Relaxed structures from a DFT study of interstitial Ti in As2Se3 (P21/c)

They can include metastable forms and reference structures, such as a clean host or a free molecule. Learned potentials proposed many of the starting structures, and made any amorphous part.

A periodic cell (As24Se36Ti, charge +4), relaxed in r2SCAN+rVV10:
61
Lattice="0 9.9959 0 0.1042 0 12.0943 12.9675 0 0.0064" pbc="T T T"
Ti 2.322 9.887 0.039
As 8.123 6.802 0.118
As 12.465 6.799 0.129
As 3.636 6.943 0.161
Se 8.777 8.842 1.197
Se 0.177 8.84 1.328
Se 4.132 9.003 1.319
Se 2.028 2.004 1.415
Se 6.278 2.007 1.444
Se 10.599 1.97 1.462
Se 2.272 5.821 1.838
Se 6.521 5.958 1.792
Se 10.95 5.951 1.833
As 10.296 8.036 2.873
As 1.705 7.837 3.03
As 4.881 3.019 3.196
As 9.238 2.995 3.179
As 6.567 7.856 3.19
As 0.281 2.943 3.304
Se 4.295 0.914 4.212
Se 8.657 0.921 4.243
Se 12.886 0.755 4.258
Se 8.769 6.925 4.502
Se 4.8 7.041 4.593
Se 0.216 6.897 4.663
Se 11.008 3.739 4.752
Se 1.96 3.783 4.808
Se 6.445 3.829 4.856
As 2.699 1.741 5.846
As 7.116 1.807 5.925
As 11.409 1.678 5.968
As 1.657 8.197 6.182
As 10.203 8.236 6.231
As 6.009 8.396 6.245
Se 10.758 6.14 7.242
Se 2.483 6.163 7.181
Se 4.109 3.008 7.429
Se 6.412 6.273 7.376
Se 8.521 3.041 7.521
Se 12.83 2.967 7.51
Se 0.078 8.99 7.852
Se 8.732 9.088 7.937
Se 4.412 9.206 7.856
As 4.129 6.975 8.728
As 12.418 6.875 8.851
As 8.131 7.002 9
As 2.599 2.122 9.081
As 11.458 1.935 9.223
As 7.165 1.965 9.223
Se 2.156 4.191 10.22
Se 6.431 4.037 10.256
Se 11.043 4.025 10.321
Se 2.241 7.975 10.542
Se 11.14 7.973 10.63
Se 4.234 1.156 10.713
Se 6.793 8.076 10.704
Se 8.734 1.214 10.893
Se 0.099 1.165 10.983
As 0.658 3.304 11.918
As 4.946 3.167 11.959
As 9.361 3.246 11.961

A periodic cell (As24Se36Ti, charge +2), relaxed in r2SCAN+rVV10:
61
Lattice="0 9.9959 0 0.1042 0 12.0943 12.9675 0 0.0064" pbc="T T T"
Ti 1.923 0.162 0.072
As 12.574 6.482 0.202
As 3.701 6.745 0.162
As 8.035 6.697 0.177
Se 4.266 8.883 1.102
Se 8.777 8.717 1.202
Se 2.057 2.312 1.421
Se 0.293 8.966 1.436
Se 10.653 1.921 1.517
Se 6.245 2.015 1.472
Se 6.324 6.003 1.818
Se 11.012 5.784 1.91
Se 2.273 5.901 1.935
As 10.346 7.937 2.856
As 5.912 8.103 2.886
As 1.857 8.024 3.039
As 0.483 2.971 3.216
As 9.213 2.977 3.203
As 4.89 3.043 3.257
Se 12.955 0.823 4.195
Se 8.593 0.866 4.206
Se 4.319 0.937 4.281
Se 8.901 6.965 4.562
Se 4.594 7.065 4.619
Se 0.346 7.033 4.659
Se 10.767 3.735 4.886
Se 2.033 3.823 4.869
Se 6.512 3.82 4.885
As 11.408 1.641 5.872
As 2.728 1.792 5.925
As 7.126 1.763 5.933
As 10.324 8.135 6.197
As 6 8.323 6.213
As 1.685 8.308 6.264
Se 10.929 6.08 7.237
Se 2.492 6.272 7.247
Se 6.444 6.242 7.332
Se 12.792 2.879 7.492
Se 4.106 3.052 7.532
Se 8.574 2.925 7.575
Se 8.787 9.011 7.893
Se 4.507 9.265 7.915
Se 0.097 9.009 7.958
As 12.54 6.834 8.885
As 8.173 6.93 8.929
As 4.035 7.117 8.885
As 11.494 1.727 9.185
As 2.557 2.188 9.19
As 7.177 1.869 9.26
Se 1.95 4.352 10.159
Se 11.081 3.882 10.262
Se 6.517 3.978 10.271
Se 11.162 7.638 10.694
Se 2.314 8.007 10.662
Se 6.84 7.995 10.663
Se 4.146 1.271 10.841
Se 8.758 1.115 10.931
Se 0.144 1.181 11.006
As 0.32 3.764 11.822
As 9.419 3.136 11.996
As 4.981 3.276 12

A periodic cell (As24Se36Ti, charge +2, atomic moments summing to 1.5 μB), relaxed in r2SCAN+rVV10:
61
Lattice="0 9.9959 0 0.1042 0 12.0943 12.9675 0 0.0064" pbc="T T T"
Ti 2.162 0.002 0.023
As 3.766 6.645 0.172
As 12.414 6.745 0.167
As 8.056 6.756 0.178
Se 4.372 8.798 1.072
Se 8.714 8.807 1.211
Se 0.16 8.796 1.329
Se 6.259 2.021 1.477
Se 10.602 1.994 1.5
Se 2.046 2.177 1.505
Se 2.298 5.841 1.925
Se 10.934 5.944 1.9
Se 6.457 5.983 1.876
As 10.254 8.045 2.905
As 5.938 8.089 2.915
As 1.755 7.93 2.996
As 9.199 3.023 3.207
As 4.887 3.065 3.223
As 0.423 3 3.264
Se 12.923 0.84 4.21
Se 4.275 0.942 4.195
Se 8.598 0.912 4.21
Se 8.863 7.005 4.605
Se 4.592 7.053 4.633
Se 0.293 6.994 4.67
Se 2.009 3.808 4.887
Se 6.463 3.827 4.885
Se 10.802 3.768 4.874
As 11.389 1.686 5.913
As 2.731 1.753 5.887
As 7.102 1.772 5.93
As 10.293 8.208 6.21
As 6.009 8.297 6.226
As 1.699 8.252 6.256
Se 2.423 6.196 7.251
Se 6.583 6.214 7.271
Se 10.945 6.158 7.258
Se 12.799 2.94 7.507
Se 4.141 3.012 7.47
Se 8.535 2.968 7.538
Se 0.149 9.053 7.946
Se 8.797 9.057 7.932
Se 4.487 9.158 7.933
As 8.197 6.947 8.935
As 12.513 6.927 8.923
As 4.008 7.001 8.875
As 2.674 2.078 9.14
As 7.146 1.929 9.239
As 11.46 1.898 9.226
Se 6.478 4.032 10.248
Se 2.131 4.165 10.215
Se 10.933 3.999 10.269
Se 2.381 7.828 10.633
Se 6.803 7.978 10.647
Se 11.133 7.962 10.667
Se 4.263 1.202 10.806
Se 8.687 1.167 10.932
Se 13.032 1.203 11.07
As 4.986 3.247 11.978
As 9.344 3.213 11.972
As 0.66 3.359 11.965

A periodic cell (As24Se36Ti), relaxed in r2SCAN+rVV10:
61
Lattice="0 9.9959 0 0.1042 0 12.0943 12.9675 0 0.0064" pbc="T T T"
As 12.166 6.257 0.025
As 3.728 6.743 0.032
As 8.009 6.822 0.139
Se 8.698 8.854 1.208
Se 0.422 9.067 1.304
Se 2.026 2.07 1.4
Se 6.342 2.073 1.425
Se 4.054 8.802 1.358
Se 10.656 2.055 1.454
Se 2.434 5.525 1.616
Se 6.467 5.972 1.832
Se 10.841 5.928 1.998
Ti 0.487 6.856 2.194
As 5.898 8.046 2.897
As 10.231 8.176 2.921
As 2.075 8.789 2.932
As 0.6 3.018 3.122
As 4.971 3.085 3.177
As 9.217 3.073 3.158
Se 12.855 0.932 4.149
Se 4.496 0.963 4.197
Se 8.616 0.955 4.163
Se 4.603 7.017 4.638
Se 8.828 7.119 4.598
Se 12.918 6.815 4.696
Se 2.163 3.757 4.806
Se 6.527 3.904 4.853
Se 10.739 3.877 4.853
As 2.842 1.713 5.842
As 7.134 1.838 5.897
As 11.404 1.807 5.863
As 1.488 8.124 6.059
As 5.999 8.269 6.235
As 10.3 8.215 6.258
Se 2.249 6.139 7.169
Se 6.659 6.224 7.298
Se 10.685 6.153 7.405
Se 4.191 2.938 7.473
Se 12.872 2.906 7.466
Se 8.558 3.022 7.512
Se 13.024 9.01 7.874
Se 4.394 9.086 7.868
Se 8.751 9.152 7.925
As 3.795 6.955 8.831
As 12.418 6.931 8.941
As 8.196 7.055 8.978
As 11.5 1.786 9.156
As 2.807 1.884 9.196
As 7.158 1.989 9.217
Se 10.985 3.938 10.139
Se 2.221 4.017 10.146
Se 6.521 4.091 10.202
Se 2.356 7.902 10.579
Se 6.718 8.078 10.685
Se 0.094 1.086 10.843
Se 11.202 7.99 10.768
Se 4.398 1.172 10.887
Se 8.709 1.23 10.91
As 0.686 3.193 11.858
As 5 3.247 11.917
As 9.43 3.284 11.889

A periodic cell (As24Se36Ti, atomic moments summing to 1.5 μB), relaxed in r2SCAN+rVV10:
61
Lattice="0 9.9959 0 0.1042 0 12.0943 12.9675 0 0.0064" pbc="T T T"
As 4.007 6.408 0.25
As 12.465 6.614 0.153
As 8.011 6.783 0.166
Se 4.377 8.938 1.057
Se 8.755 8.81 1.187
Se 0.259 8.736 1.32
Se 2.119 2.125 1.445
Se 6.205 2.346 1.431
Se 10.537 1.996 1.474
Se 10.94 5.903 1.883
Se 6.342 6.13 1.863
Se 2.464 5.765 1.953
As 1.882 7.968 2.937
As 10.301 8.031 2.873
As 5.853 8.296 2.899
As 0.452 2.906 3.193
As 9.159 3.036 3.201
As 4.865 3.203 3.232
Se 12.902 0.763 4.169
Se 8.551 0.933 4.214
Se 4.308 1.03 4.151
Se 0.387 6.988 4.608
Se 8.891 7.009 4.568
Se 4.591 7.117 4.618
Se 10.819 3.751 4.833
Se 1.943 3.764 4.874
Se 6.482 3.914 4.904
As 2.731 1.719 5.859
As 11.385 1.671 5.879
As 7.049 1.836 5.923
As 1.739 8.229 6.226
As 10.332 8.181 6.192
As 6.002 8.312 6.222
Se 10.934 6.125 7.243
Se 2.453 6.185 7.248
Se 6.643 6.24 7.253
Se 12.78 2.891 7.492
Se 4.078 2.957 7.471
Se 8.477 2.983 7.57
Se 0.132 9.014 7.891
Se 8.847 9.081 7.909
Se 4.513 9.163 7.957
As 12.553 6.883 8.89
As 3.977 7.019 8.933
As 8.222 6.981 8.928
As 2.615 1.879 9.112
As 11.47 1.831 9.221
As 7.005 2.029 9.267
Se 2.117 4.076 10.156
Se 6.393 4.2 10.223
Se 10.981 3.949 10.269
Se 6.81 8.037 10.629
Se 4.141 1.036 10.699
Se 2.368 7.673 10.692
Se 11.177 7.853 10.666
Se 8.564 1.254 10.938
Se 13.037 1.091 11.066
As 0.69 3.312 11.915
As 4.811 3.533 11.916
As 9.324 3.278 11.954
Ti 2.308 9.893 12.077

A periodic cell (As24Se36Ti, charge -2), relaxed in r2SCAN+rVV10:
61
Lattice="0 9.9959 0 0.1042 0 12.0943 12.9675 0 0.0064" pbc="T T T"
As 3.84 6.149 0.102
As 8.282 6.709 0.162
Ti 1.641 7.595 0.582
Se 4.404 8.345 0.951
Se 8.889 8.796 1.173
Se 12.902 9.234 1.367
Se 6.233 1.896 1.521
Se 2.003 2.011 1.537
Se 10.568 2.043 1.512
Se 2.225 5.502 1.739
Se 11.049 5.907 1.78
Se 6.858 5.84 1.939
As 5.999 7.932 2.774
As 10.489 8.064 2.832
As 1.588 8.677 2.937
As 4.853 3.004 3.208
As 0.6 3.052 3.244
As 9.123 3.057 3.201
Se 8.591 0.937 4.24
Se 4.279 0.913 4.251
Se 12.865 1.01 4.362
Se 0.445 7.077 4.436
Se 4.586 6.996 4.518
Se 8.963 7.034 4.503
Se 2.164 3.845 4.919
Se 6.401 3.821 4.891
Se 10.642 3.945 4.855
As 7.046 1.769 5.938
As 2.745 1.769 5.961
As 11.334 1.934 5.968
As 10.383 8.215 6.116
As 1.683 8.273 6.116
As 5.994 8.172 6.172
Se 11.032 6.184 7.192
Se 6.575 6.153 7.301
Se 2.353 6.288 7.293
Se 4.131 2.962 7.593
Se 8.417 2.978 7.573
Se 12.756 3.071 7.594
Se 12.97 9.202 7.692
Se 8.83 9.032 7.842
Se 4.538 9.185 7.831
As 12.578 7.118 8.833
As 8.276 6.921 8.87
As 3.682 7.275 9.106
As 11.379 1.905 9.244
As 2.714 1.859 9.277
As 7.03 1.92 9.281
Se 10.693 4.009 10.212
Se 2.169 3.999 10.27
Se 6.436 4.022 10.296
Se 2.116 8.598 10.355
Se 6.907 7.858 10.645
Se 11.163 7.918 10.618
Se 12.892 1.165 10.93
Se 4.276 1.058 10.954
Se 8.592 1.124 10.952
As 4.933 3.122 12.001
As 0.676 3.232 12.026
As 9.244 3.202 11.966
As 12.525 6.321 11.952

A periodic cell (As24Se36Ti, charge -1, atomic moments summing to 0.6 μB), relaxed in r2SCAN+rVV10:
61
Lattice="0 9.9959 0 0.1042 0 12.0943 12.9675 0 0.0064" pbc="T T T"
As 12.206 6.232 0.031
As 3.748 6.788 0.024
As 8.023 6.834 0.12
Se 8.71 8.854 1.219
Se 0.426 9.035 1.32
Se 2.021 2.061 1.409
Se 6.323 2.079 1.422
Se 4.07 8.809 1.351
Se 10.666 2.039 1.46
Se 2.405 5.47 1.561
Se 6.475 5.979 1.813
Se 10.846 5.913 1.986
Ti 0.5 6.798 2.227
As 5.909 8.056 2.878
As 10.252 8.163 2.921
As 2.065 8.72 2.961
As 0.605 3.062 3.112
As 4.949 3.104 3.169
As 9.241 3.071 3.166
Se 12.896 0.909 4.218
Se 4.449 0.984 4.187
Se 8.614 0.961 4.177
Se 4.617 7.021 4.625
Se 8.831 7.122 4.605
Se 12.862 6.841 4.713
Se 2.176 3.802 4.777
Se 6.521 3.895 4.848
Se 10.762 3.857 4.86
As 2.802 1.734 5.839
As 7.121 1.834 5.906
As 11.425 1.775 5.883
As 1.459 8.123 6.047
As 10.331 8.205 6.249
As 6 8.288 6.217
Se 2.235 6.129 7.175
Se 6.663 6.249 7.291
Se 10.692 6.149 7.418
Se 12.868 2.916 7.493
Se 4.178 2.951 7.465
Se 8.545 3.024 7.518
Se 4.375 9.102 7.823
Se 13.009 9.022 7.878
Se 8.776 9.162 7.915
As 3.774 6.97 8.821
As 12.426 6.938 8.958
As 8.214 7.073 8.968
As 11.497 1.785 9.173
As 2.802 1.892 9.186
As 7.147 1.992 9.226
Se 2.226 4.028 10.141
Se 10.972 3.946 10.154
Se 6.515 4.102 10.204
Se 2.36 7.923 10.571
Se 6.73 8.088 10.67
Se 11.206 7.981 10.786
Se 13.058 1.079 10.857
Se 4.393 1.155 10.87
Se 8.697 1.213 10.912
As 0.703 3.192 11.868
As 4.978 3.238 11.902
As 9.431 3.266 11.896

A periodic cell (As24Se36Ti, charge +1, atomic moments summing to 0.8 μB), relaxed in r2SCAN+rVV10:
61
Lattice="0 9.9959 0 0.1042 0 12.0943 12.9675 0 0.0064" pbc="T T T"
Ti 1.993 0.174 0.077
As 12.575 6.443 0.193
As 3.705 6.747 0.189
As 8.075 6.684 0.175
Se 4.348 8.883 1.094
Se 8.806 8.715 1.19
Se 2.073 2.379 1.422
Se 0.288 8.998 1.43
Se 10.62 1.934 1.513
Se 6.234 2.041 1.48
Se 6.406 5.975 1.837
Se 11.005 5.778 1.903
Se 2.274 5.923 1.95
As 10.376 7.946 2.85
As 5.941 8.088 2.884
As 1.831 8.075 3.014
As 0.491 2.995 3.201
As 9.191 2.992 3.205
As 4.858 3.052 3.256
Se 12.935 0.846 4.179
Se 8.573 0.886 4.218
Se 4.299 0.937 4.265
Se 0.345 7.042 4.646
Se 8.917 6.978 4.554
Se 4.605 7.064 4.612
Se 2.031 3.838 4.87
Se 6.477 3.819 4.892
Se 10.752 3.754 4.88
As 11.429 1.682 5.887
As 2.696 1.787 5.906
As 7.097 1.77 5.947
As 10.336 8.147 6.192
As 6.007 8.306 6.213
As 1.686 8.299 6.255
Se 10.93 6.079 7.219
Se 6.483 6.233 7.319
Se 2.492 6.266 7.251
Se 12.83 2.899 7.492
Se 4.061 3.028 7.534
Se 8.54 2.951 7.565
Se 8.805 9.017 7.897
Se 4.503 9.245 7.916
Se 0.113 8.986 7.965
As 12.53 6.813 8.888
As 8.2 6.927 8.924
As 4.022 7.106 8.902
As 11.561 1.7 9.196
As 2.543 2.126 9.21
As 7.157 1.907 9.262
Se 1.92 4.295 10.162
Se 11.068 3.865 10.26
Se 6.504 4.026 10.254
Se 11.161 7.62 10.688
Se 2.334 7.973 10.663
Se 6.86 7.977 10.663
Se 4.178 1.299 10.833
Se 8.722 1.127 10.931
Se 12.955 1.063 11.102
As 0.295 3.697 11.833
As 9.398 3.157 11.978
As 4.984 3.307 11.994

A periodic cell (As24Se36Ti, charge +1, atomic moments summing to 2.1 μB), relaxed in r2SCAN+rVV10:
61
Lattice="0 9.9959 0 0.1042 0 12.0943 12.9675 0 0.0064" pbc="T T T"
Ti 2.169 9.993 0.026
As 3.771 6.616 0.197
As 8.049 6.739 0.185
As 12.455 6.693 0.184
Se 4.36 8.837 1.053
Se 8.733 8.784 1.211
Se 0.198 8.805 1.341
Se 10.592 1.981 1.489
Se 6.25 2.084 1.454
Se 2.074 2.195 1.475
Se 10.96 5.923 1.914
Se 6.425 6.007 1.874
Se 2.325 5.853 1.954
As 10.283 8.038 2.904
As 5.913 8.117 2.926
As 1.777 7.993 3.007
As 0.436 2.973 3.233
As 9.192 3.022 3.196
As 4.886 3.092 3.215
Se 12.923 0.819 4.195
Se 8.589 0.923 4.22
Se 4.283 0.963 4.183
Se 8.89 6.997 4.603
Se 4.576 7.064 4.638
Se 0.319 7.001 4.673
Se 1.994 3.798 4.875
Se 6.476 3.841 4.881
Se 10.801 3.756 4.863
As 2.729 1.75 5.88
As 11.406 1.687 5.916
As 7.079 1.783 5.934
As 10.314 8.19 6.216
As 5.993 8.297 6.227
As 1.702 8.257 6.265
Se 10.942 6.136 7.263
Se 2.431 6.201 7.258
Se 6.578 6.222 7.282
Se 12.812 2.928 7.505
Se 4.115 3.006 7.47
Se 8.513 2.972 7.544
Se 8.804 9.049 7.929
Se 4.488 9.182 7.95
Se 0.138 9.041 7.957
As 8.203 6.943 8.94
As 12.519 6.906 8.931
As 3.989 7.03 8.9
As 2.65 2.018 9.13
As 7.116 1.937 9.244
As 11.484 1.868 9.221
Se 6.458 4.059 10.231
Se 2.104 4.159 10.18
Se 10.956 3.974 10.271
Se 2.352 7.81 10.657
Se 11.145 7.904 10.69
Se 6.813 7.983 10.654
Se 4.227 1.197 10.795
Se 8.667 1.182 10.932
Se 13.044 1.167 11.081
As 0.655 3.389 11.934
As 9.347 3.224 11.966
As 4.953 3.302 11.956

A periodic cell (As24Se36Ti, charge +3, atomic moments summing to 0.8 μB), relaxed in r2SCAN+rVV10:
61
Lattice="0 9.9959 0 0.1042 0 12.0943 12.9675 0 0.0064" pbc="T T T"
Ti 2.294 9.903 0.031
As 12.438 6.747 0.14
As 8.116 6.806 0.116
As 3.683 6.885 0.18
Se 8.776 8.846 1.187
Se 0.184 8.799 1.299
Se 4.183 8.964 1.264
Se 6.263 2.03 1.437
Se 10.598 1.973 1.473
Se 2.043 2.102 1.455
Se 6.52 5.969 1.807
Se 2.286 5.813 1.863
Se 10.932 5.928 1.856
As 10.295 8.038 2.863
As 1.723 7.855 3.009
As 0.386 2.919 3.231
As 4.894 3.048 3.202
As 9.203 2.996 3.184
As 6.528 7.875 3.201
Se 12.892 0.77 4.213
Se 4.309 0.933 4.198
Se 8.616 0.899 4.221
Se 8.767 6.954 4.501
Se 0.227 6.899 4.638
Se 4.812 7.035 4.639
Se 1.984 3.776 4.814
Se 10.857 3.753 4.806
Se 6.465 3.83 4.868
As 2.728 1.744 5.852
As 11.388 1.688 5.91
As 7.108 1.791 5.923
As 1.634 8.208 6.174
As 10.224 8.248 6.226
As 6.033 8.371 6.308
Se 10.778 6.144 7.228
Se 2.437 6.185 7.188
Se 6.558 6.262 7.333
Se 4.117 3.026 7.438
Se 8.525 3.003 7.53
Se 12.805 2.958 7.481
Se 13.021 8.994 7.857
Se 4.41 9.209 7.893
Se 8.792 9.103 7.96
As 3.985 7.034 8.818
As 12.422 6.872 8.854
As 8.179 6.99 8.985
As 2.63 2.107 9.094
As 7.142 1.95 9.223
As 11.454 1.927 9.199
Se 6.442 4.034 10.243
Se 2.127 4.189 10.193
Se 11.009 4.011 10.299
Se 2.258 7.872 10.543
Se 11.146 7.96 10.638
Se 6.799 8.06 10.68
Se 4.237 1.206 10.755
Se 8.71 1.21 10.901
Se 13.056 1.163 10.99
As 0.654 3.306 11.909
As 4.95 3.243 11.969
As 9.355 3.236 11.967

A periodic cell (As24Se36Ti, charge +3, atomic moments summing to 0.8 μB), relaxed in r2SCAN+rVV10:
61
Lattice="0 9.9959 0 0.1042 0 12.0943 12.9675 0 0.0064" pbc="T T T"
Ti 2.241 9.951 0.035
As 8.032 6.79 0.126
As 3.707 6.775 0.169
As 12.423 6.764 0.159
Se 8.653 8.823 1.204
Se 4.294 8.893 1.151
Se 0.205 8.804 1.33
Se 6.27 2.023 1.436
Se 10.622 1.951 1.476
Se 2.083 2.111 1.492
Se 6.391 5.955 1.792
Se 2.302 5.806 1.894
Se 10.916 5.981 1.874
As 10.22 8.08 2.877
As 1.763 7.87 3.019
As 6.068 7.965 2.994
As 0.396 2.939 3.246
As 9.24 3.004 3.184
As 4.908 3.051 3.202
Se 12.926 0.781 4.218
Se 4.307 0.936 4.196
Se 8.64 0.908 4.213
Se 4.635 7 4.635
Se 8.806 7.015 4.556
Se 0.266 6.95 4.657
Se 1.989 3.787 4.84
Se 10.889 3.752 4.82
Se 6.494 3.828 4.851
As 11.41 1.673 5.909
As 2.74 1.751 5.863
As 7.132 1.79 5.916
As 1.672 8.224 6.229
As 10.239 8.214 6.197
As 5.994 8.336 6.227
Se 2.437 6.182 7.233
Se 6.509 6.241 7.293
Se 10.856 6.159 7.252
Se 4.138 3.025 7.445
Se 8.553 2.993 7.531
Se 12.817 2.964 7.485
Se 0.113 9.033 7.904
Se 8.748 9.085 7.908
Se 4.448 9.199 7.892
As 4.021 7.028 8.832
As 12.459 6.914 8.893
As 8.149 6.986 8.937
As 2.641 2.115 9.093
As 7.178 1.939 9.231
As 11.469 1.935 9.189
Se 6.466 4.029 10.239
Se 2.135 4.199 10.196
Se 11.061 3.998 10.318
Se 2.312 7.876 10.575
Se 6.767 8.044 10.64
Se 11.129 7.974 10.663
Se 4.237 1.202 10.76
Se 8.748 1.18 10.898
Se 0.141 1.134 11.004
As 0.688 3.287 11.92
As 4.965 3.238 11.954
As 9.387 3.209 11.969

A periodic cell (As24Se36Ti), relaxed in r2SCAN+rVV10:
61
Lattice="0 9.9959 0 0.1042 0 12.0943 12.9675 0 0.0064" pbc="T T T"
As 8.032 6.871 0.105
As 3.882 6.7 0.177
Ti 10.775 7.588 0.612
Se 0.245 8.379 0.916
Se 4.454 8.81 1.154
Se 8.623 9.063 1.154
Se 1.948 1.816 1.492
Se 10.489 1.954 1.499
Se 6.238 2.065 1.489
Se 11.232 5.472 1.686
Se 6.672 5.984 1.875
Se 2.513 5.824 1.998
As 1.724 7.926 2.879
As 5.971 8.088 2.885
As 10.206 8.625 2.911
As 0.524 2.918 3.154
As 4.772 3.038 3.182
As 9.161 3.065 3.233
Se 4.263 0.926 4.234
Se 12.912 0.854 4.243
Se 8.467 1.022 4.308
Se 9.066 7.089 4.389
Se 0.24 7 4.538
Se 4.56 7.067 4.572
Se 2.029 3.782 4.846
Se 6.278 3.968 4.829
Se 10.793 3.812 4.856
As 2.71 1.758 5.928
As 11.387 1.761 5.935
As 6.973 1.974 5.96
As 10.289 8.314 6.104
As 1.63 8.21 6.196
As 6.026 8.279 6.163
Se 6.713 6.22 7.168
Se 10.901 6.286 7.221
Se 2.233 6.153 7.252
Se 4.077 3.006 7.528
Se 12.787 2.969 7.543
Se 8.443 3.15 7.532
Se 8.641 9.219 7.694
Se 0.141 9.168 7.841
Se 4.485 9.03 7.902
As 3.912 6.877 8.845
As 8.264 7.117 8.816
As 12.296 7.196 9.01
As 2.751 1.896 9.245
As 11.377 1.919 9.249
As 7.033 2.135 9.237
Se 2.129 3.976 10.274
Se 10.923 4.065 10.268
Se 6.394 4.205 10.288
Se 10.736 8.464 10.355
Se 2.555 7.84 10.616
Se 6.773 8.036 10.557
Se 12.931 1.028 10.892
Se 4.37 1.152 10.892
Se 8.579 1.325 10.892
As 0.655 3.037 11.975
As 4.907 3.224 11.963
As 9.349 3.328 11.974
As 12.893 6.156 12.07

A periodic cell (As24Se36Ti), relaxed in r2SCAN+rVV10:
61
Lattice="0 9.9959 0 0.1042 0 12.0943 12.9675 0 0.0064" pbc="T T T"
As 0.485 6.576 0.034
As 7.954 6.782 0.042
Se 8.741 8.73 1.188
Se 3.66 8.662 1.269
Se 0.232 8.733 1.421
Se 1.946 1.928 1.492
Se 10.611 2.01 1.522
Se 6.269 2.056 1.458
Se 6.337 5.926 1.649
Se 2.275 5.359 2.028
Se 10.861 5.781 2.009
Ti 0.265 6.389 2.615
As 5.715 8.013 2.607
As 10.226 7.921 2.904
As 1.918 8.471 3.009
As 0.562 2.968 3.217
As 4.873 3.033 3.201
As 9.233 3.079 3.241
Se 4.377 0.913 4.233
Se 8.592 0.966 4.232
Se 12.861 0.865 4.281
Se 4.616 7.03 4.496
Se 8.793 6.992 4.646
Se 2.133 3.725 4.891
Se 6.431 3.865 4.862
Se 10.761 3.813 4.961
Se 12.924 6.849 4.986
As 2.8 1.694 5.948
As 7.093 1.833 5.944
As 11.374 1.74 5.987
As 6.168 8.297 5.953
As 1.612 8.241 6.103
As 10.233 8.182 6.255
Se 2.546 6.256 7.086
Se 6.631 6.275 7.197
Se 4.148 2.984 7.54
Se 10.65 6.183 7.522
Se 12.832 2.913 7.574
Se 8.505 3.041 7.556
Se 4.643 9.308 7.563
Se 13.024 9.075 7.783
Se 8.688 9.223 7.874
As 4.082 7.263 8.67
As 12.638 6.899 8.765
As 8.095 7.154 8.936
As 2.783 1.886 9.25
As 11.447 1.88 9.302
As 7.096 2.023 9.271
Se 2.488 8.445 10.037
Se 2.141 4.011 10.217
Se 6.486 4.142 10.25
Se 10.946 4.02 10.292
Se 6.65 8.132 10.676
Se 11.697 7.694 10.803
Se 4.359 1.185 10.946
Se 13.007 1.071 10.973
Se 8.644 1.228 10.959
As 3.079 6.869 11.759
As 0.662 3.16 11.977
As 4.951 3.276 11.95
As 9.374 3.26 11.991

A periodic cell (As24Se36Ti, charge -1, atomic moments summing to 0.7 μB), relaxed in r2SCAN+rVV10:
61
Lattice="0 9.9959 0 0.1042 0 12.0943 12.9675 0 0.0064" pbc="T T T"
As 3.773 6.779 0.119
As 8.008 6.751 0.148
As 12.289 6.764 0.116
Se 4.355 8.831 1.181
Se 8.657 8.786 1.233
Se 12.975 8.814 1.16
Se 6.3 1.94 1.483
Se 1.912 1.961 1.463
Se 10.623 2.037 1.476
Se 2.216 5.914 1.808
Se 6.354 5.858 1.758
Se 10.848 5.895 1.848
As 1.615 8.04 2.781
As 5.923 7.961 2.84
As 10.13 7.943 2.988
As 4.888 2.958 3.187
As 0.54 3.086 3.159
As 9.277 3.183 3.166
Se 4.29 0.859 4.238
Se 12.818 1.004 4.179
Se 8.806 1.052 4.267
Se 8.559 6.843 4.421
Se 0.225 7.029 4.535
Se 4.512 7.018 4.601
Se 10.882 4.122 4.682
Se 2.149 3.801 4.825
Se 6.416 3.79 4.837
As 11.339 1.998 5.846
As 2.739 1.74 5.899
As 7.191 1.782 5.94
As 1.621 8.206 6.133
As 5.916 8.292 6.167
As 10.846 9.174 6.171
Ti 9.152 7.353 6.811
Se 2.217 6.176 7.237
Se 6.73 6.171 7.201
Se 11.028 5.868 7.323
Se 12.936 2.921 7.514
Se 4.155 2.954 7.497
Se 8.442 3.162 7.532
Se 9.133 9.63 7.74
Se 12.893 9.018 7.802
Se 4.447 9.05 7.914
As 3.815 6.93 8.903
As 12.45 6.875 8.944
As 8.209 6.555 9.064
As 2.766 1.929 9.227
As 11.424 2.029 9.192
As 7.106 2.041 9.256
Se 2.212 4.035 10.26
Se 6.443 4.093 10.343
Se 10.859 4.127 10.281
Se 6.884 7.974 10.543
Se 10.992 7.944 10.574
Se 2.43 7.965 10.59
Se 4.332 1.091 10.87
Se 8.675 1.215 10.898
Se 12.944 1.163 10.867
As 0.645 3.188 11.947
As 4.948 3.11 11.992
As 9.352 3.257 11.967

A periodic cell (As24Se36Ti, charge -2), relaxed in r2SCAN+rVV10:
61
Lattice="0 9.9959 0 0.1042 0 12.0943 12.9675 0 0.0064" pbc="T T T"
As 8.091 6.868 0.13
As 12.538 6.648 0.2
As 4.029 6.751 0.191
Se 0.255 8.695 1.227
Se 8.869 8.917 1.24
Se 4.419 9.009 1.32
Se 1.884 1.985 1.511
Se 10.535 2.012 1.495
Se 6.397 2.054 1.529
Se 2.476 5.787 1.845
Se 10.926 5.856 1.851
Se 6.602 6.065 1.875
As 1.859 7.884 2.877
As 10.39 7.998 2.852
As 6.027 8.203 2.88
As 4.85 3.072 3.063
As 9.128 2.974 3.217
As 0.455 2.95 3.255
Se 4.279 0.937 4.128
Se 12.804 0.816 4.226
Se 8.566 0.883 4.264
Se 0.44 6.854 4.594
Se 8.971 6.997 4.57
Se 4.672 7.052 4.576
Se 6.349 3.834 4.84
Se 2.014 3.7 4.939
Se 10.688 3.761 4.922
As 2.795 1.63 5.885
As 11.274 1.672 5.92
As 6.982 1.779 5.901
As 1.887 8.035 6.24
As 10.428 8.139 6.186
As 5.972 8.347 6.201
Se 6.687 6.291 7.249
Se 2.556 5.986 7.307
Se 10.978 6.082 7.285
Se 4.098 2.84 7.627
Se 12.721 2.795 7.574
Se 8.218 2.987 7.614
Se 4.37 9.166 7.782
Se 8.925 9.157 7.802
Se 0.293 8.904 7.898
As 12.634 6.808 8.9
As 8.233 7.108 8.918
As 4.128 6.875 8.972
As 6.858 1.615 9.095
As 2.656 1.683 9.232
As 11.271 1.847 9.282
Se 1.864 3.834 10.132
Se 10.776 4.005 10.234
Se 7.04 4.788 10.531
As 4.388 4.591 10.58
Se 11.266 7.83 10.639
Se 6.866 8.229 10.634
Se 2.59 7.754 10.655
Se 12.781 1.008 10.994
Se 4.098 1.095 11.025
Se 8.334 1.248 10.998
Ti 5.937 2.732 11.25
As 0.485 3.068 12.022
As 9.212 3.34 11.981
